Relaxed structures: RuNiAl2

One point defect at a time was put into strained RuNiAl2: Ni vacancy; Ru vacancy. The perfect cell has 32 atoms. Its lattice was held, and the atoms relaxed.

RuNiAl2 (P4/mmm), under -3% of biaxial strain in the (001) plane, relaxed in PBEsol (VASP):
{"group": "P4/mmm", "cell": {"a": 2.882, "c": 5.823}, "sites": [["Al", "2g", 0, 0, 0.2463], ["Ni", "1c", 0.5, 0.5, 0], ["Ru", "1d", 0.5, 0.5, 0.5]]}

A neutral Ni vacancy in RuNiAl2 (P4/mmm), under -3% of biaxial strain in the (001) plane, 32-atom cell, relaxed in PBEsol (VASP):
{"group": "I4/mmm", "cell": {"a": 8.152, "c": 11.647}, "sites": [["Al", "16n", 0, 0.2459, 0.1212], ["Al", "16n", 0, 0.2508, 0.376], ["Ni", "2b", 0, 0, 0.5], ["Ni", "4c", 0, 0.5, 0], ["Ni", "8h", 0.2455, 0.2455, 0.5], ["Ru", "4d", 0, 0.5, 0.25], ["Ru", "4e", 0, 0, 0.2511], ["Ru", "8f", 0.25, 0.25, 0.25]]}

A neutral Ru vacancy in RuNiAl2 (P4/mmm), under -3% of biaxial strain in the (001) plane, 32-atom cell, relaxed in PBEsol (VASP):
{"group": "I4/mmm", "cell": {"a": 8.152, "c": 11.647}, "sites": [["Al", "16n", 0, 0.2449, 0.1257], ["Al", "16n", 0, 0.2521, 0.3733], ["Ni", "4d", 0, 0.5, 0.25], ["Ni", "4e", 0, 0, 0.2558], ["Ni", "8f", 0.25, 0.25, 0.25], ["Ru", "2b", 0, 0, 0.5], ["Ru", "4c", 0, 0.5, 0], ["Ru", "8h", 0.2478, 0.2478, 0]]}
